Relaxed structures from a DFT study of interstitial Ta in RuSi (P213)

They can include metastable forms and reference structures, such as a clean host or a free molecule. Learned potentials proposed many of the starting structures, and made any amorphous part.

A periodic cell (Ru36Si36Ta, charge +2, net moment 1 μB), relaxed in DD-RSH-CAM:
73
Lattice="0 -4.7051 -9.4102 -9.4102 0 4.7051 -4.7051 9.4102 0" pbc="T T T"
Ta -1.986 -0.466 -8.865
Ru -5.235 2.949 -7.624
Si -2.852 1.924 -7.458
Si -2.82 -2.815 -7.411
Si -5.178 -4.286 -6.631
Si -5.202 0.353 -6.605
Si -5.156 5.103 -6.587
Ru -2.958 -0.606 -6.458
Ru -7.687 4.11 -6.458
Ru -7.72 -0.662 -6.445
Si -8.746 1.511 -6.273
Ru -6.572 1.765 -5.298
Ru -11.102 1.853 -5.302
Ru -6.533 -2.956 -5.213
Ru -1.861 -2.966 -5.199
Si -4.371 -1.952 -5.075
Si -4.35 2.727 -5.101
Si -9.029 -2.002 -5.029
Si -8.98 3.057 -4.692
Si -6.696 -0.465 -4.252
Si -6.668 4.288 -4.259
Si -2.015 -0.462 -4.245
Si -11.412 4.265 -4.249
Ru -8.864 -4.171 -4.111
Ru -8.931 0.509 -4.061
Ru -4.252 0.508 -4.136
Ru -4.206 5.239 -4.11
Ru -8.896 5.292 -4.058
Ru -5.323 -1.818 -2.862
Ru -5.366 2.846 -2.927
Ru -5.304 7.593 -2.907
Ru -9.923 -1.942 -2.757
Si -2.875 1.834 -2.755
Ru -10.077 2.917 -2.752
Si -7.495 -2.813 -2.712
Si -7.526 1.892 -2.689
Si -7.501 6.654 -2.74
Si -5.176 0.385 -1.908
Ru -3.035 4.049 -1.853
Si -5.227 5.053 -1.941
Ru -2.963 -0.566 -1.772
Si -9.871 0.349 -1.841
Si -9.851 5.105 -1.832
Ru -7.641 -0.597 -1.743
Ru -12.391 4.119 -1.739
Ru -7.66 4.114 -1.73
Ru -6.518 6.519 -0.575
Ru -11.303 1.711 -0.545
Ru -6.533 1.769 -0.53
Ru -1.833 1.787 -0.494
Ru -11.245 6.459 -0.519
Si -9.038 -1.975 -0.365
Si -9.068 2.708 -0.407
Si -4.359 2.751 -0.357
Si -9.058 7.462 -0.413
Si -4.306 7.466 -0.412
Si -6.705 -0.395 0.418
Si -11.427 4.23 0.417
Si -6.732 4.266 0.447
Si -6.658 9.024 0.408
Ru -8.894 0.506 0.566
Ru -4.167 0.554 0.59
Ru -4.283 5.252 0.602
Ru -8.949 5.258 0.719
Si -7.274 6.774 1.596
Ru -10.083 2.709 1.741
Ru -10.034 7.677 1.742
Ru -5.348 2.871 1.836
Si -12.21 6.646 1.921
Si -7.53 1.867 1.966
Si -9.871 0.371 2.779
Si -10.221 4.629 2.817
Ru -12.361 8.832 2.936
